Relaxed structures: Na2ZnSnTe4

In Na2ZnSnTe4, one Zn atom in 4 was replaced by Cd, In or Sb. All runs used one cell of 32 atoms, in which the atoms and the lattice relaxed.

Na2ZnSnTe4 (I-4), relaxed in PBEsol:
{"group": "I-4", "cell": {"a": 7.258, "c": 10.576}, "sites": [["Na", "2a", 0, 0, 0], ["Na", "2c", 0, 0.5, 0.25], ["Sn", "2d", 0, 0.5, 0.75], ["Te", "8g", 0.2027, 0.7525, 0.6131], ["Zn", "2b", 0, 0, 0.5]]}

Na2ZnSnTe4 (I-4), relaxed in r2SCAN+D3(BJ):
{"group": "I-4", "cell": {"a": 7.241, "c": 10.588}, "sites": [["Na", "2a", 0, 0, 0], ["Na", "2c", 0, 0.5, 0.25], ["Sn", "2d", 0, 0.5, 0.75], ["Te", "8g", 0.2049, 0.7523, 0.6147], ["Zn", "2b", 0, 0, 0.5]]}

Cd substituting for Zn in Na2ZnSnTe4 (I-4), 1 in 4, relaxed in r2SCAN:
{"group": "I-4", "cell": {"a": 10.229, "c": 22.291}, "sites": [["Cd", "2a", 0, 0, 0], ["Na", "4e", 0, 0, 0.2411], ["Na", "4f", 0, 0.5, 0.0055], ["Na", "8g", 0.2447, 0.7523, 0.6295], ["Sn", "8g", 0.2451, 0.2469, 0.6268], ["Te", "8g", 0.0215, 0.7773, 0.4411], ["Te", "8g", 0.0218, 0.7614, 0.9367], ["Te", "8g", 0.0236, 0.2699, 0.6969], ["Te", "8g", 0.0236, 0.2781, 0.1904], ["Zn", "2b", 0, 0, 0.5], ["Zn", "2c", 0, 0.5, 0.25], ["Zn", "2d", 0, 0.5, 0.75]]}

Cd substituting for Zn in Na2ZnSnTe4 (I-4), 1 in 4, relaxed in PBEsol:
{"group": "I-4", "cell": {"a": 10.285, "c": 21.369}, "sites": [["Cd", "2a", 0, 0, 0], ["Na", "4e", 0, 0, 0.2386], ["Na", "4f", 0, 0.5, 0.0061], ["Na", "8g", 0.243, 0.7531, 0.6312], ["Sn", "8g", 0.2459, 0.2471, 0.6266], ["Te", "8g", 0.0207, 0.7623, 0.9372], ["Te", "8g", 0.0215, 0.7772, 0.4424], ["Te", "8g", 0.023, 0.2785, 0.1914], ["Te", "8g", 0.0255, 0.2699, 0.6992], ["Zn", "2b", 0, 0, 0.5], ["Zn", "2c", 0, 0.5, 0.25], ["Zn", "2d", 0, 0.5, 0.75]]}

Cd substituting for Zn in Na2ZnSnTe4 (I-4), 1 in 4, relaxed in r2SCAN+D3(BJ):
{"group": "I-4", "cell": {"a": 10.27, "c": 21.343}, "sites": [["Cd", "2a", 0, 0, 0], ["Na", "4e", 0, 0, 0.238], ["Na", "4f", 0, 0.5, 0.0089], ["Na", "8g", 0.2427, 0.7505, 0.6307], ["Sn", "8g", 0.2452, 0.2464, 0.6265], ["Te", "8g", 0.0191, 0.777, 0.4412], ["Te", "8g", 0.0214, 0.7594, 0.9376], ["Te", "8g", 0.022, 0.2779, 0.19], ["Te", "8g", 0.0245, 0.2681, 0.6989], ["Zn", "2b", 0, 0, 0.5], ["Zn", "2c", 0, 0.5, 0.25], ["Zn", "2d", 0, 0.5, 0.75]]}

Cd substituting for Zn in Na2ZnSnTe4 (I-4), 1 in 4, relaxed in HSE06:
{"group": "I-4", "cell": {"a": 10.137, "c": 22.957}, "sites": [["Cd", "2a", 0, 0, 0], ["Na", "4e", 0, 0, 0.2433], ["Na", "4f", 0, 0.5, 0.0036], ["Na", "8g", 0.2463, 0.7531, 0.6287], ["Sn", "8g", 0.2452, 0.2473, 0.6267], ["Te", "8g", 0.0222, 0.7621, 0.9362], ["Te", "8g", 0.0229, 0.7761, 0.4405], ["Te", "8g", 0.0232, 0.2699, 0.6952], ["Te", "8g", 0.0249, 0.2768, 0.1902], ["Zn", "2b", 0, 0, 0.5], ["Zn", "2c", 0, 0.5, 0.25], ["Zn", "2d", 0, 0.5, 0.75]]}

In substituting for Zn in Na2ZnSnTe4 (I-4), 1 in 4, relaxed in r2SCAN:
{"group": "I-4", "cell": {"a": 10.216, "c": 22.566}, "sites": [["In", "2a", 0, 0, 0], ["Na", "4e", 0, 0, 0.2472], ["Na", "4f", 0, 0.5, 0.0048], ["Na", "8g", 0.2396, 0.2475, 0.3685], ["Sn", "8g", 0.2453, 0.7519, 0.3732], ["Te", "8g", 0.0135, 0.7657, 0.9353], ["Te", "8g", 0.0192, 0.7762, 0.4418], ["Te", "8g", 0.021, 0.2738, 0.6941], ["Te", "8g", 0.0213, 0.2759, 0.1923], ["Zn", "2b", 0, 0, 0.5], ["Zn", "2c", 0, 0.5, 0.25], ["Zn", "2d", 0, 0.5, 0.75]]}

In substituting for Zn in Na2ZnSnTe4 (I-4), 1 in 4, relaxed in PBEsol:
{"group": "I-4", "cell": {"a": 10.302, "c": 21.451}, "sites": [["In", "2a", 0, 0, 0], ["Na", "4e", 0, 0, 0.2458], ["Na", "4f", 0, 0.5, 0.0044], ["Na", "8g", 0.236, 0.2469, 0.3642], ["Sn", "8g", 0.2464, 0.7516, 0.3739], ["Te", "8g", 0.0101, 0.7665, 0.9341], ["Te", "8g", 0.0192, 0.7761, 0.4433], ["Te", "8g", 0.0231, 0.2759, 0.1942], ["Te", "8g", 0.0234, 0.2737, 0.6962], ["Zn", "2b", 0, 0, 0.5], ["Zn", "2c", 0, 0.5, 0.25], ["Zn", "2d", 0, 0.5, 0.75]]}

In substituting for Zn in Na2ZnSnTe4 (I-4), 1 in 4, relaxed in r2SCAN+D3(BJ):
{"group": "I-4", "cell": {"a": 10.286, "c": 21.414}, "sites": [["In", "2a", 0, 0, 0], ["Na", "4e", 0, 0, 0.2464], ["Na", "4f", 0, 0.5, 0.0054], ["Na", "8g", 0.2387, 0.2474, 0.3637], ["Sn", "8g", 0.2457, 0.752, 0.3745], ["Te", "8g", 0.0096, 0.7651, 0.9346], ["Te", "8g", 0.0158, 0.7754, 0.4421], ["Te", "8g", 0.0229, 0.2724, 0.6955], ["Te", "8g", 0.023, 0.2747, 0.1933], ["Zn", "2b", 0, 0, 0.5], ["Zn", "2c", 0, 0.5, 0.25], ["Zn", "2d", 0, 0.5, 0.75]]}

In substituting for Zn in Na2ZnSnTe4 (I-4), 1 in 4, relaxed in HSE06:
{"group": "I-4", "cell": {"a": 10.151, "c": 23.061}, "sites": [["In", "2a", 0, 0, 0], ["Na", "4e", 0, 0, 0.2477], ["Na", "4f", 0, 0.5, 0.0039], ["Na", "8g", 0.2396, 0.2475, 0.3698], ["Sn", "8g", 0.2454, 0.7514, 0.3731], ["Te", "8g", 0.0152, 0.7664, 0.9355], ["Te", "8g", 0.0209, 0.775, 0.4416], ["Te", "8g", 0.0214, 0.275, 0.1917], ["Te", "8g", 0.0215, 0.2732, 0.6931], ["Zn", "2b", 0, 0, 0.5], ["Zn", "2c", 0, 0.5, 0.25], ["Zn", "2d", 0, 0.5, 0.75]]}
